Relaxed structures: In2GaPSb2

One point defect at a time was put into In2GaPSb2: Ga vacancy; Ga-on-Sb antisite. The perfect cell has 30 atoms. Its lattice was held, and the atoms relaxed.

In2GaPSb2 (I-4m2), relaxed in r2SCAN+D3(BJ):
{"group": "I-4m2", "cell": {"a": 4.365, "c": 18.477}, "sites": [["Ga", "2b", 0, 0, 0.5], ["In", "4e", 0, 0, 0.1743], ["P", "2d", 0, 0.5, 0.75], ["Sb", "4f", 0, 0.5, 0.0809]]}

A neutral Ga vacancy in In2GaPSb2 (I-4m2), 30-atom cell, relaxed in r2SCAN:
{"group": "I-4", "cell": {"a": 9.809, "c": 18.573}, "sites": [["Ga", "8g", 0.1051, 0.1978, 0.2525], ["In", "4f", 0, 0.5, 0.075], ["In", "8g", 0.0914, 0.2039, 0.5792], ["In", "8g", 0.101, 0.2065, 0.9221], ["P", "2b", 0, 0, 0.5], ["P", "8g", 0.1026, 0.6992, 0.9997], ["Sb", "4e", 0, 0, 0.1694], ["Sb", "8g", 0.0908, 0.6776, 0.6823], ["Sb", "8g", 0.0999, 0.7009, 0.3306]]}

A neutral Ga vacancy in In2GaPSb2 (I-4m2), 30-atom cell, relaxed in PBEsol:
{"group": "I-4", "cell": {"a": 9.771, "c": 18.463}, "sites": [["Ga", "8g", 0.1089, 0.1969, 0.253], ["In", "4f", 0, 0.5, 0.0752], ["In", "8g", 0.09, 0.2044, 0.5795], ["In", "8g", 0.1006, 0.2074, 0.922], ["P", "2b", 0, 0, 0.5], ["P", "8g", 0.1033, 0.6992, 0.9999], ["Sb", "4e", 0, 0, 0.1697], ["Sb", "8g", 0.0874, 0.6699, 0.6843], ["Sb", "8g", 0.0987, 0.7022, 0.3304]]}

A neutral Ga vacancy in In2GaPSb2 (I-4m2), 30-atom cell, relaxed in r2SCAN+D3(BJ):
{"group": "I-4", "cell": {"a": 9.759, "c": 18.477}, "sites": [["Ga", "8g", 0.1064, 0.1977, 0.2525], ["In", "4f", 0, 0.5, 0.0751], ["In", "8g", 0.0904, 0.2042, 0.5795], ["In", "8g", 0.101, 0.2068, 0.9221], ["P", "2b", 0, 0, 0.5], ["P", "8g", 0.1029, 0.6992, 0.9997], ["Sb", "4e", 0, 0, 0.1695], ["Sb", "8g", 0.09, 0.6748, 0.6832], ["Sb", "8g", 0.0992, 0.7016, 0.3306]]}

A neutral Ga-on-Sb antisite in In2GaPSb2 (I-4m2), 30-atom cell, relaxed in r2SCAN:
30
Lattice="4.3867 8.7733 0 8.7733 -4.3867 0 6.58 2.1933 -9.2863" pbc="T T T"
Ga 13.169 0.095 -9.201
Ga 13.152 4.292 -9.201
Ga 13.16 2.193 -7.959
Sb 8.921 2.195 -7.769
Sb 8.626 6.578 -7.769
Sb 13.133 6.58 -7.809
Sb 17.574 6.58 -7.809
In 6.632 2.176 -6.066
In 10.914 6.597 -6.066
In 15.353 6.58 -6.065
In 11.23 2.2 -6.03
In 15.09 2.186 -6.03
P 6.569 4.369 -4.652
P 10.978 4.404 -4.652
P 6.58 0 -4.633
P 10.99 -0.004 -4.641
P 15.33 4.39 -4.641
In 8.773 4.387 -3.264
In 4.37 -0.001 -3.228
In 8.79 0.001 -3.228
In 4.394 4.36 -3.224
In 13.152 4.413 -3.224
Sb 8.761 -2.196 -1.477
Sb 4.399 2.196 -1.477
Sb 8.735 2.211 -1.504
Sb 4.387 6.58 -1.497
Sb 8.812 6.562 -1.504
Ga 2.193 2.193 -0.001
Ga 10.938 2.183 -0.016
Ga 6.608 6.59 -0.016

A neutral Ga-on-Sb antisite in In2GaPSb2 (I-4m2), 30-atom cell, relaxed in PBEsol:
30
Lattice="4.3699 8.7397 0 8.7397 -4.3699 0 6.5548 2.1849 -9.2315" pbc="T T T"
Ga 13.116 0.074 -9.15
Ga 13.103 4.296 -9.15
Ga 8.74 4.37 -9.22
Ga 13.11 2.185 -7.941
Sb 17.51 6.545 -7.761
Sb 13.079 6.564 -7.761
Sb 8.912 2.184 -7.714
Sb 8.567 6.555 -7.714
In 6.617 2.162 -6.027
In 11.207 2.187 -5.968
In 15.012 2.183 -5.968
In 10.863 6.577 -6.027
In 15.295 6.555 -6.021
P 6.555 0 -4.603
P 10.955 -0.008 -4.608
P 6.541 4.349 -4.63
P 10.938 4.391 -4.63
P 15.264 4.378 -4.608
In 8.74 4.37 -3.264
In 4.353 0.002 -3.217
In 8.756 -0.002 -3.217
In 4.384 4.339 -3.206
In 13.096 4.4 -3.206
Sb 8.73 -2.186 -1.465
Sb 4.379 2.186 -1.465
Sb 8.697 2.206 -1.506
Sb 8.783 6.534 -1.506
Sb 4.37 6.555 -1.49
Ga 10.892 2.169 -0.022
Ga 6.587 6.571 -0.022

A neutral Ga-on-Sb antisite in In2GaPSb2 (I-4m2), 30-atom cell, relaxed in r2SCAN+D3(BJ):
30
Lattice="4.3645 8.7291 0 8.7291 -4.3645 0 6.5468 2.1823 -9.2383" pbc="T T T"
Ga 13.101 0.089 -9.152
Ga 13.086 4.275 -9.152
Ga 8.729 4.365 -9.233
Ga 13.094 2.182 -7.925
Sb 13.064 6.549 -7.768
Sb 17.488 6.544 -7.768
Sb 8.887 2.183 -7.725
Sb 8.571 6.546 -7.725
In 6.605 2.164 -6.036
In 11.189 2.188 -5.996
In 14.998 2.176 -5.996
In 15.276 6.547 -6.033
In 10.853 6.565 -6.036
P 6.547 0 -4.608
P 10.935 -0.004 -4.616
P 6.535 4.347 -4.631
P 10.923 4.382 -4.631
P 15.253 4.368 -4.616
In 8.729 4.365 -3.254
In 4.348 0 -3.212
In 8.746 0 -3.212
In 4.373 4.337 -3.208
In 13.085 4.392 -3.208
Sb 8.717 -2.184 -1.466
Sb 4.377 2.184 -1.466
Sb 8.689 2.201 -1.498
Sb 4.365 6.547 -1.489
Sb 8.769 6.528 -1.498
Ga 10.882 2.17 -0.017
Ga 6.576 6.559 -0.017
